LaYMo2N6 (Pm)

LaYMo2N6 was built from YMoN3 (P21/m) by replacing 50% of the Y by La in an ordered pattern.

The geometry is from HSE06 (our DFT code, 420 eV cutoff) under symmetry constraints. Single-point runs followed with revTPSS (VASP). Values from r2SCAN (our DFT code) and the machine-learned potential PET-OMAD-S follow a separate relaxation.

Computing times, on virtual CPUs of a shared Intel Xeon server
Method | k-points | One run
HSE06 (our DFT code) | 4×6×3 | 3.2 min on 2 CPUs
r2SCAN (our DFT code) | 5×7×4 | 2.7 min on 1 CPU
revTPSS (VASP) | 5×7×4 | not given
TASK (VASP) | 5×7×4 | not given
r2SCANh (VASP) | 3×4×2 | not given
PET-OMAD-S | n/a | under 1 s on 1 CPU
One run is the wall time to compute the 10-atom cell from scratch, at fixed geometry with those k-points, plus any analysis of its bands, orbitals and charges, which differs between methods. Semilocal runs correct the energies, forces and stresses of HSE06 (our DFT code) for a coarse k-mesh, and a single run's time leaves them out.

Property | Method and value
Band gap (eV) | HSE06 gives 2.27, r2SCAN gives 1.54, revTPSS gives 1.36
Formation energy (eV/atom) | HSE06 gives −0.912, r2SCAN gives −1.071, PET-OMAD-S gives −0.920
Volume per atom (Å³) | HSE06 gives 15.97, r2SCAN gives 16.12, PET-OMAD-S gives 15.85
Harmonic-mean electron mass (m_e) | r2SCAN gives 0.922

In HSE06 the gap is direct.

At 0 K, HSE06 finds no imaginary vibration at the zone centre, though PBEsol in our DFT code finds it unstable against strain.

The crystal is monoclinic (Pm). Its primitive cell in fractional coordinates:
a, b, c = 5.654, 3.765, 7.922 Å; α, β, γ = 90°, 108.68°, 90°
N 0.0384 0.75 0.8629
N 0.9288 0.25 0.1224
N 0.48 0.75 0.7402
N 0.5293 0.25 0.2799
N 0.9914 0.75 0.3918
N 0.0174 0.25 0.6103
La 0.2373 0.75 0.1804
Y 0.7731 0.25 0.8112
Mo 0.1515 0.75 0.6702
Mo 0.8529 0.25 0.3308

La has 6 N at 2.40 to 2.51 Å; Y has 6 N at 2.34 to 2.45 Å; Mo has 5 N at 1.74 to 2.11 Å.